Relaxed structures: MnCoNi2

A uniaxial stress strained MnCoNi2 along [010]. Positive strain is tensile. Indices refer to the conventional cell of the ordered crystal (Pmmm). On the tetragonal axes of the simpler crystal in which Mn and Co aren't told apart, [010] is of the type <001>. The atoms and the rest of the lattice relaxed, so that the only stress is the imposed one.

MnCoNi2 (Pmmm), -0.75% uniaxial strain along [010], spin-polarized, relaxed in PBE (VASP):
{"group": "Pmmm", "cell": {"a": 2.565, "b": 3.522, "c": 5.068}, "sites": [["Co", "1c", 0, 0, 0.5], ["Mn", "1a", 0, 0, 0], ["Ni", "2t", 0.5, 0.5, 0.2581]]}

MnCoNi2 (Pmmm), +0.75% uniaxial strain along [010], spin-polarized, relaxed in PBE (VASP):
{"group": "Pmmm", "cell": {"a": 2.548, "b": 3.575, "c": 5.038}, "sites": [["Co", "1c", 0, 0, 0.5], ["Mn", "1a", 0, 0, 0], ["Ni", "2t", 0.5, 0.5, 0.2577]]}

MnCoNi2 (Pmmm), +1.5% uniaxial strain along [010], spin-polarized, relaxed in PBE (VASP):
{"group": "Pmmm", "cell": {"a": 2.54, "b": 3.602, "c": 5.024}, "sites": [["Co", "1c", 0, 0, 0.5], ["Mn", "1a", 0, 0, 0], ["Ni", "2t", 0.5, 0.5, 0.2575]]}

MnCoNi2 (Pmmm), +1.5% uniaxial strain along [010], other dimensions held, spin-polarized, relaxed in PBE (VASP):
{"group": "Pmmm", "cell": {"a": 2.556, "b": 3.602, "c": 5.053}, "sites": [["Co", "1c", 0, 0, 0.5], ["Mn", "1a", 0, 0, 0], ["Ni", "2t", 0.5, 0.5, 0.2578]]}
